Relaxed structures: TiRuO4

Films of TiRuO4 with (001) faces were cut to different thicknesses. Each has the bulk's composition, and bare surfaces. Indices refer to the conventional cell of the ordered crystal (P21/c). On the tetragonal axes of the simpler crystal in which Ti and Ru aren't told apart, (001) is of the type {101}. The in-plane lattice was held at the bulk's, and all atoms relaxed.

TiRuO4 (P21/c), relaxed in r2SCAN (VASP):
{"group": "P2_1/c", "cell": {"a": 5.5, "b": 4.617, "c": 5.453, "beta": 114.79}, "sites": [["O", "4e", 0.1454, 0.7058, 0.8431], ["O", "4e", 0.351, 0.204, 0.1452], ["Ru", "2d", 0.5, 0, 0.5], ["Ti", "2a", 0, 0, 0]]}

TiRuO4 (P21/c), relaxed in PBEsol (VASP):
{"group": "P2_1/c", "cell": {"a": 5.492, "b": 4.635, "c": 5.437, "beta": 116.33}, "sites": [["O", "4e", 0.1468, 0.7083, 0.8467], ["O", "4e", 0.3522, 0.2075, 0.1457], ["Ru", "2d", 0.5, 0, 0.5], ["Ti", "2a", 0, 0, 0]]}

The (001) surface of TiRuO4 (P21/c), 4.9 Å film, relaxed in r2SCAN (VASP):
12
Lattice="5.501 0 0 0 4.6152 0 0 0 16.9305" pbc="T T F"
O 0.025 1.033 6.525
O 2.786 1.326 6.516
Ru 4.051 0.173 7.319
Ti 1.316 2.035 7.346
O 5.122 3.301 7.884
O 2.364 3.67 7.893
O 4.003 0.993 9.046
O 1.261 1.362 9.037
Ru 5.074 2.481 9.611
Ti 2.308 4.343 9.584
O 3.599 3.341 10.406
O 0.838 3.633 10.414

The (001) surface of TiRuO4 (P21/c), 4.9 Å film, relaxed in PBEsol (VASP):
12
Lattice="5.4919 0 0 0 4.6351 0 0 0 16.9305" pbc="T T F"
O 5.46 1.055 6.559
O 2.729 1.306 6.55
Ru 3.996 0.176 7.342
Ti 1.262 2.048 7.376
O 5.101 3.338 7.883
O 2.362 3.665 7.874
O 4.009 1.02 9.047
O 1.257 1.347 9.056
Ru 5.114 2.494 9.588
Ti 2.356 4.366 9.554
O 3.65 3.373 10.371
O 0.889 3.623 10.38

The (001) surface of TiRuO4 (P21/c), 7.3 Å film, relaxed in r2SCAN (VASP):
18
Lattice="5.501 0 0 0 4.6152 0 0 0 19.3665" pbc="T T F"
O 0.088 1.039 6.53
O 2.854 1.345 6.53
Ru 4.101 0.124 7.279
Ti 1.368 2.135 7.287
O 5.169 3.292 7.885
O 2.407 3.715 7.962
O 4.031 0.925 8.999
O 1.276 1.367 8.952
Ti 2.416 0 9.683
Ru 5.167 2.308 9.683
O 3.556 3.248 10.415
O 0.801 3.691 10.368
O 2.425 0.901 11.404
O 5.164 1.323 11.481
Ti 3.464 2.48 12.08
Ru 0.731 4.492 12.088
O 1.979 3.271 12.836
O 4.744 3.576 12.837

The (001) surface of TiRuO4 (P21/c), 7.3 Å film, relaxed in PBEsol (VASP):
18
Lattice="5.4919 0 0 0 4.6351 0 0 0 19.3665" pbc="T T F"
O 5.473 1.044 6.607
O 2.755 1.316 6.574
Ru 3.994 0.104 7.332
Ti 1.279 2.131 7.317
O 5.108 3.313 7.917
O 2.356 3.699 7.969
O 4.007 0.959 9.017
O 1.244 1.347 8.972
Ti 2.412 0 9.683
Ru 5.158 2.318 9.683
O 0.817 3.676 10.35
O 3.58 3.289 10.394
O 2.469 0.936 11.397
O 5.209 1.322 11.449
Ti 3.545 2.504 12.05
Ru 0.83 4.531 12.034
O 2.069 3.319 12.792
O 4.843 3.591 12.759

The (001) surface of TiRuO4 (P21/c), 9.7 Å film, relaxed in r2SCAN (VASP):
24
Lattice="5.501 0 0 0 4.6152 0 0 0 21.8026" pbc="T T F"
O 0.11 1.046 6.454
O 2.87 1.338 6.495
Ru 4.15 0.169 7.239
Ti 1.389 2.119 7.29
O 5.202 3.312 7.86
O 2.455 3.705 7.915
O 1.321 1.354 8.921
O 4.067 0.944 8.96
Ru 5.183 2.333 9.608
Ti 2.431 4.435 9.647
O 3.608 3.229 10.439
O 0.848 3.708 10.387
O 2.433 0.922 11.364
O 5.193 1.4 11.416
Ru 0.858 0.026 12.195
Ti 3.61 2.128 12.155
O 1.973 3.252 12.843
O 4.719 3.661 12.881
O 0.839 1.004 13.943
O 3.585 1.397 13.887
Ti 4.651 4.426 14.513
Ru 1.891 2.476 14.564
O 0.43 3.353 15.349
O 3.171 3.646 15.308

The (001) surface of TiRuO4 (P21/c), 9.7 Å film, relaxed in PBEsol (VASP):
24
Lattice="5.4919 0 0 0 4.6351 0 0 0 21.8026" pbc="T T F"
O 5.466 1.053 6.534
O 2.742 1.315 6.577
Ru 4.008 0.156 7.314
Ti 1.245 2.12 7.355
O 5.119 3.345 7.914
O 2.374 3.686 7.915
O 4.04 0.981 9.009
O 1.282 1.34 8.979
Ru 5.177 2.361 9.64
Ti 2.463 4.466 9.621
O 3.613 3.257 10.441
O 0.853 3.729 10.389
O 2.417 0.94 11.362
O 5.178 1.412 11.414
Ru 0.854 0.043 12.163
Ti 3.567 2.148 12.181
O 1.991 3.299 12.794
O 4.749 3.658 12.823
O 0.911 1.028 13.889
O 3.656 1.368 13.887
Ti 4.785 4.437 14.448
Ru 2.022 2.474 14.489
O 3.288 3.633 15.226
O 0.565 3.371 15.268
